Computed properties of Nb3Zr3GeSi2 (P-62m)

This crystal was derived from Hf3Ti3GeSi2 (P-62m) by replacing Ti by Zr, then replacing Hf by Nb.

Structure relaxed by r2SCAN in our DFT code. Relaxed separately: the hybrid HSE06 (our DFT code), PBEsol (our DFT code) and the machine-learned potential PET-MAD-S 1.6.

Computing times, on virtual CPUs of a shared AMD EPYC server
Method | k-points | One run
r2SCAN (our DFT code) | 5×5×8 | 48 s on 1 CPU
r2SCAN (VASP) | 5×5×8 | not given
PBEsol (our DFT code) | 5×5×8 | 22 s on 1 CPU
r2SCAN+rVV10 (VASP) | 5×5×8 | not given
MN15-L (VASP) | 5×5×8 | not given
HSE06 (our DFT code) | 5×5×8 | 87 s on 4 CPUs
PET-MAD-S 1.6 | n/a | under 1 s on 1 CPU
PBEsol+DMFT (w2dynamics) | 10×6×6 | not given
One run is the wall time to compute the 9-atom cell from scratch, at fixed geometry with those k-points, plus any analysis of its bands, orbitals and charges, which differs between methods. DMFT's k-points and times are for primitive cells, which can have fewer atoms, and one run covers its bands and all the iterations of its loop.

HSE06 tends to make a metal's bands too wide and its moments too large, so a GGA is often nearer to measurement. The density of states is a broadened average over interpolated bands, and can be 20% or more from the value at the Fermi level itself.

The crystal is hexagonal, P-62m (No. 189), with a = 7.245 Å, c = 3.636 Å. Its sites are Si 2d (1/3, 2/3, 1/2); Zr 3g (0, 0.2647, 1/2); Ge 1a (0, 0, 0); Nb 3f (0, 0.5819, 0).

At 0 K, PBEsol finds it unstable, with imaginary vibration at the zone centre (down to 78i cm⁻¹).

Formation energy (eV/atom): r2SCAN gives −0.526, HSE06 gives −0.577, PBEsol gives −0.527, PET-MAD-S 1.6 gives −0.524
Volume per atom (Å³): r2SCAN gives 18.37, HSE06 gives 18.16, PBEsol gives 17.89, PET-MAD-S 1.6 gives 18.31
Bulk modulus (GPa): PET-MAD-S 1.6 gives 139
Density of states within 0.4 eV of E_F (states/eV per atom): r2SCAN gives 0.59, HSE06 gives 0.47, PBEsol gives 0.63

It has no band gap in r2SCAN, and the states at the Fermi level are mainly Nb d and Zr d. It has none in HSE06 either. Dynamical mean-field theory (PBEsol+DMFT in w2dynamics; U = 3 eV and J = 0.48 eV on Nb d) describes the paramagnet at 600 K. Such results depend on U and J. The paramagnet is a Fermi liquid. It has a mass enhancement of 1.1 and no large unscreened d moment.